Crystal record: Mn3Cr5 (Im-3m)

Mn3Cr5 was built from V3Cr5 (Im-3m) by replacing V by Mn.

Method
The geometry is from PBEsol (Quantum ESPRESSO, 40 Ry cutoff) under symmetry constraints. Single-point runs followed with MN15-L (VASP). Values from the machine-learned potential PET-OMat-S and r2SCAN (GPAW) follow a separate relaxation.

Computing times, on virtual CPUs of a shared Intel Xeon server
Method | k-points | One run
PBEsol (Quantum ESPRESSO) | 10×10×10 | 4.5 min on 4 CPUs
MN15-L (VASP) | 10×10×10 | not given
r2SCAN (GPAW) | 10×10×10 | not given
RPA@PBEsol (VASP) | n/a | not given
PET-OMat-S | n/a | under 1 s on 1 CPU
One run is the wall time to compute the 8-atom cell from scratch, at fixed geometry with those k-points, plus any analysis of its bands, orbitals and charges, which differs between methods. The RPA's time for a cell covers about twenty starts of its program, on the primitive cell and several k-meshes, which count as one run.

The properties listed below are for a state with no moment on Cr or Mn. The formation energy's elemental references include antiferromagnetic fcc Mn. MN15-L is a nonseparable meta-GGA of the Minnesota family, fitted mostly to molecules. The density of states is a broadened average over interpolated bands, and can be 20% or more from the value at the Fermi level itself.

Properties
Property | Method and value
Formation energy (eV/atom) | PBEsol gives 0.023, PET-OMat-S gives 0.021, r2SCAN gives 0.356
Volume per atom (Å³) | PBEsol gives 10.85, PET-OMat-S gives 11.25, r2SCAN gives 11.07
Bulk modulus (GPa) | PET-OMat-S gives 191
Density of states at E_F (states/eV per atom) | PBEsol gives 1.48, MN15-L gives 1.23, r2SCAN gives 1.30

It has no band gap in PBEsol, and the states at the Fermi level are mainly Cr d and Mn d.

Stability
At 0 K, PET-OMat-S finds it unstable, with imaginary vibration at the zone centre (down to 60i cm⁻¹). In PBEsol it is unstable against its elements. The RPA's numerical error is about 5 meV per atom in a crystal with a clear gap and 15 in one without (40 in a magnetic metal), or at times three times that, so it doesn't resolve smaller differences. Its formation energies count from magnetic elements whose own energies can be 0.1 to 0.2 eV per atom off. In RPA@PBEsol (VASP), at the PBEsol geometry and so with some strain energy, this crystal's formation energy from the elements is 0.045 eV/atom.

Structure
The crystal is cubic (Im-3m). Its primitive cell in POSCAR format:
Mn3Cr5
1.0
-2.7891 2.7891 2.7891
2.7891 -2.7891 2.7891
2.7891 2.7891 -2.7891
Mn Cr
3 5
Direct
0 0.5 0.5
0.5 0 0.5
0.5 0.5 0
0 0 0
0.5 0.5 0.5
0.5 0 0
0 0 0.5
0 0.5 0